Relaxed structures: Au7AgSn2Sb2

One point defect at a time was put into Au7AgSn2Sb2: Sb vacancy; Au vacancy (12-fold site). The perfect cell has 24 atoms. Its lattice was held, and the atoms relaxed.

Au7AgSn2Sb2 (C2/m), relaxed in PBEsol:
{"group": "C2/m", "cell": {"a": 5.702, "b": 5.705, "c": 16.545, "beta": 99.81}, "sites": [["Ag", "2a", 0, 0, 0], ["Au", "2b", 0, 0.5, 0], ["Au", "4i", 0.2043, 0.5, 0.4086], ["Au", "8j", 0.1858, 0.25, 0.8706], ["Sb", "4i", 0.2121, 0, 0.4246], ["Sn", "4i", 0.1212, 0.5, 0.2443]]}

A neutral Sb vacancy in Au7AgSn2Sb2 (C2/m), 24-atom cell, relaxed in PBEsol:
23
Lattice="-4.0316 -4.0316 -0.0054 -4.0338 4.0338 0 2.0059 -2.0279 -16.303" pbc="T T T"
Ag -2.026 -2.026 -16.301
Au -4.043 -0.01 -16.279
Au -0.011 -0.011 -16.291
Au -2.029 -4.046 -14.182
Au -4.046 -2.029 -14.182
Au -0.009 -2.025 -14.178
Au -2.025 -0.009 -14.178
Sn -4.046 -0.012 -12.306
Sn -0.012 -0.012 -12.297
Au -4.042 -0.008 -9.661
Au -0.007 -0.007 -9.65
Sb -2.023 -2.023 -9.358
Sb -4.037 -0.003 -7
Sb -0.005 -0.005 -6.987
Au -2.022 2.012 -6.763
Au -2.021 -2.021 -6.626
Sn -6.046 -2.012 -4.034
Sn -2.014 -2.014 -3.964
Au -4.038 -2.013 -2.105
Au -6.047 -0.004 -2.105
Au -2.016 0.008 -2.103
Au -4.025 2.018 -2.103
Ag 0 0 -0.001

A neutral Au vacancy (12-fold site) in Au7AgSn2Sb2 (C2/m), 24-atom cell, relaxed in PBEsol:
{"group": "C2/m", "cell": {"a": 32.606, "b": 5.705, "c": 5.702, "beta": 90.11}, "sites": [["Ag", "2a", 0, 0, 0], ["Ag", "2d", 0, 0.5, 0.5], ["Au", "2b", 0, 0.5, 0], ["Au", "4i", 0.2029, 0, 0.5], ["Au", "4i", 0.2044, 0.5, 0.9999], ["Au", "8j", 0.0632, 0.2486, 0.2519], ["Au", "8j", 0.0632, 0.2486, 0.7491], ["Sb", "4i", 0.2117, 0, 0.0001], ["Sb", "4i", 0.2135, 0.5, 0.5001], ["Sn", "4i", 0.1206, 0, 0.501], ["Sn", "4i", 0.1216, 0.5, 0.001]]}
